Crystal record: SrPbS2O6 (Pm)

SrPbS2O6 was built from PbSO3 (P21/m) by replacing 50% of the Pb by Sr in an ordered pattern.

The geometry is from PBE (VASP, 520 eV cutoff) under symmetry constraints. Single-point runs followed with the hybrid HSEsol (VASP) and LAK (VASP). Values from the machine-learned potential SevenNet-l3i5 follow a separate relaxation.

Computing times, on virtual CPUs of a shared server
Method | k-points | One run
PBE (VASP) | 6×5×4 | 2.2 min on 1 CPU
LAK (VASP) | 6×5×4 | 7 min on 1 CPU
HSEsol (VASP) | 3×3×2 | 4.7 min on 2 CPUs
SevenNet-l3i5 | n/a | under 1 s on 1 CPU
One run is the wall time to compute the 10-atom cell from scratch, at fixed geometry with those k-points, plus any analysis of its bands, orbitals and charges, which differs between methods.

The HSEsol k-mesh misses a band edge, which was reached by a step of 0.35 eV along the PBE bands. Spin-orbit coupling is left out of the properties listed below, though the crystal holds Pb. The formation energy's elemental references include the S8 molecule.

Property | Method and value
Band gap (eV) | PBE gives 3.66, HSEsol gives 4.77, LAK gives 4.16
Formation energy (eV/atom) | PBE gives −1.752, SevenNet-l3i5 gives −1.742
Volume per atom (Å³) | PBE gives 15.09, SevenNet-l3i5 gives 15.23
Mean static permittivity | PBE gives 25.8
Bulk modulus (GPa) | PBE gives 51, SevenNet-l3i5 gives 42
Harmonic-mean electron mass (m_e) | PBE gives 1.155, LAK gives 1.114

In PBE the gap is indirect; the valence edge is mainly O p; the conduction edge is mainly Pb p.

At 0 K, PBE finds no imaginary vibration at the zone centre.

The crystal is monoclinic (Pm). Its primitive cell in extended XYZ format, in Å:
10
Lattice="4.5131 0 -0.0251 0 5.3739 0 -1.8672 0 6.2335" pbc="T T T"
O 0.216 0.131 2.039
O 2.417 2.807 4.201
O 2.417 5.253 4.201
O 0.216 2.556 2.039
O 3.038 1.343 0.717
O -0.341 4.03 5.405
S 2.642 4.03 5.129
S 0.031 1.343 1.083
Sr 0.215 1.343 4.481
Pb 2.379 4.03 1.746

S has 3 O at 1.54 to 1.56 Å.